Relaxed structures: LaZr2Ir2

In LaZr2Ir2, every Ir atom was replaced by Ru or Pd. Each began in the structure of LaZr2Ir2, and the atoms and the lattice relaxed within its symmetry.

LaZr2Ir2 (I4/mmm), relaxed in PBEsol (VASP):
{"group": "I4/mmm", "cell": {"a": 4.523, "c": 10.867}, "sites": [["Ir", "4e", 0, 0, 0.3803], ["La", "2a", 0, 0, 0], ["Zr", "4d", 0, 0.5, 0.25]]}

LaZr2Ir2 (I4/mmm), relaxed in BEEF-vdW (VASP):
{"group": "I4/mmm", "cell": {"a": 4.573, "c": 11.108}, "sites": [["Ir", "4e", 0, 0, 0.38], ["La", "2a", 0, 0, 0], ["Zr", "4d", 0, 0.5, 0.25]]}

LaZr2Ru2 (I4/mmm), relaxed in r2SCAN (VASP):
{"group": "I4/mmm", "cell": {"a": 4.441, "c": 11.445}, "sites": [["La", "2a", 0, 0, 0], ["Ru", "4e", 0, 0, 0.387], ["Zr", "4d", 0, 0.5, 0.25]]}

LaZr2Ru2 (I4/mmm), relaxed in PBEsol (VASP):
{"group": "I4/mmm", "cell": {"a": 4.401, "c": 11.288}, "sites": [["La", "2a", 0, 0, 0], ["Ru", "4e", 0, 0, 0.3867], ["Zr", "4d", 0, 0.5, 0.25]]}

LaZr2Ru2 (I4/mmm), relaxed in BEEF-vdW (VASP):
{"group": "I4/mmm", "cell": {"a": 4.446, "c": 11.602}, "sites": [["La", "2a", 0, 0, 0], ["Ru", "4e", 0, 0, 0.3863], ["Zr", "4d", 0, 0.5, 0.25]]}

LaZr2Pd2 (I4/mmm), relaxed in BEEF-vdW (VASP):
{"group": "I4/mmm", "cell": {"a": 4.686, "c": 11.026}, "sites": [["La", "2a", 0, 0, 0], ["Pd", "4e", 0, 0, 0.3772], ["Zr", "4d", 0, 0.5, 0.25]]}
